Relaxed structures: SnSSe

Sheets with different numbers of (0001) layers were taken from layered SnSSe, stacked as in the bulk. Each sheet stands free in vacuum, and its atoms and in-plane lattice relaxed.

A sheet of SnSSe (P3m1), 1 layer, relaxed in PBE+D3(BJ) (VASP):
3
Lattice="3.7444 0 0 -1.8722 3.2428 0 0 0 16.0691" pbc="T T F"
S 0 0 6.494
Sn 1.872 1.081 7.957
Se 0 2.162 9.58

A sheet of SnSSe (P3m1), 2 layers, relaxed in PBE+D3(BJ) (VASP):
6
Lattice="3.7492 0 0 -1.8746 3.2469 0 0 0 21.9662" pbc="T T F"
S 0 0 6.485
Sn 1.875 1.082 7.946
Se 0 2.165 9.564
S 0 0 12.406
Sn 1.875 1.082 13.867
Se 0 2.165 15.486

A sheet of SnSSe (P3m1), 3 layers, relaxed in PBE+D3(BJ) (VASP):
9
Lattice="3.7493 0 0 -1.8747 3.247 0 0 0 27.8634" pbc="T T F"
S 0 0 6.452
Sn 1.875 1.082 7.914
Se 0 2.165 9.532
S 0 0 12.394
Sn 1.875 1.082 13.855
Se 0 2.165 15.471
S 0 0 18.336
Sn 1.875 1.082 19.797
Se 0 2.165 21.417
